Relaxed structures: MoN

One point defect at a time was put into MoN: N vacancy; Mo vacancy (site 1 of 2); N interstitial. The perfect cell has 32 atoms. Its lattice was held, and the atoms relaxed.

MoN (P63/mmc), relaxed in LDA (Quantum ESPRESSO):
{"group": "P6_3/mmc", "cell": {"a": 2.817, "c": 11.228}, "sites": [["Mo", "2a", 0, 0, 0], ["Mo", "2b", 0, 0, 0.25], ["N", "4f", "1/3", "2/3", 0.6291]]}

A neutral N vacancy in MoN (P63/mmc), 32-atom cell, relaxed in LDA (Quantum ESPRESSO):
{"group": "P3m1", "cell": {"a": 5.634, "c": 11.228}, "sites": [["Mo", "1b", "1/3", "2/3", 0], ["Mo", "1b", "1/3", "2/3", 0.2501], ["Mo", "1b", "1/3", "2/3", 0.4986], ["Mo", "1b", "1/3", "2/3", 0.7491], ["Mo", "3d", 0.3325, 0.1662, 0.0005], ["Mo", "3d", 0.3328, 0.1664, 0.7498], ["Mo", "3d", 0.3339, 0.1669, 0.2514], ["Mo", "3d", 0.3346, 0.1673, 0.4999], ["N", "1a", 0, 0, 0.134], ["N", "1c", "2/3", "1/3", 0.6278], ["N", "1c", "2/3", "1/3", 0.8725], ["N", "3d", 0.0022, 0.5011, 0.1281], ["N", "3d", 0.1659, 0.3318, 0.6273], ["N", "3d", 0.1666, 0.3331, 0.8707], ["N", "3d", 0.5008, 0.0015, 0.3711]]}

A neutral Mo vacancy (site 1 of 2) in MoN (P63/mmc), 32-atom cell, relaxed in LDA (Quantum ESPRESSO):
{"group": "P-6m2", "cell": {"a": 5.634, "c": 11.228}, "sites": [["Mo", "1f", "2/3", "1/3", 0.5], ["Mo", "2i", "2/3", "1/3", 0.2356], ["Mo", "3j", 0.1652, 0.3304, 0], ["Mo", "3k", 0.1672, 0.3343, 0.5], ["Mo", "6n", 0.1688, 0.3377, 0.2481], ["N", "2g", 0, 0, 0.3781], ["N", "2h", "1/3", "2/3", 0.1168], ["N", "6n", 0.0001, 0.5001, 0.3802], ["N", "6n", 0.3317, 0.1659, 0.1242]]}

A neutral N interstitial in MoN (P63/mmc), 32-atom cell, relaxed in LDA (Quantum ESPRESSO):
{"group": "P3m1", "cell": {"a": 5.634, "c": 11.228}, "sites": [["Mo", "1a", 0, 0, 0.2514], ["Mo", "1a", 0, 0, 0.5008], ["Mo", "1a", 0, 0, 0.7524], ["Mo", "1a", 0, 0, 0.9992], ["Mo", "3d", 0.0013, 0.5006, 0.9995], ["Mo", "3d", 0.011, 0.5055, 0.241], ["Mo", "3d", 0.0319, 0.5159, 0.5125], ["Mo", "3d", 0.5014, 0.0029, 0.7549], ["N", "1b", "1/3", "2/3", 0.6419], ["N", "1b", "1/3", "2/3", 0.8724], ["N", "1c", "2/3", "1/3", 0.1191], ["N", "1c", "2/3", "1/3", 0.3281], ["N", "1c", "2/3", "1/3", 0.4431], ["N", "3d", 0.1639, 0.3277, 0.1259], ["N", "3d", 0.1675, 0.335, 0.3724], ["N", "3d", 0.3316, 0.1658, 0.6328], ["N", "3d", 0.3326, 0.1663, 0.8735]]}
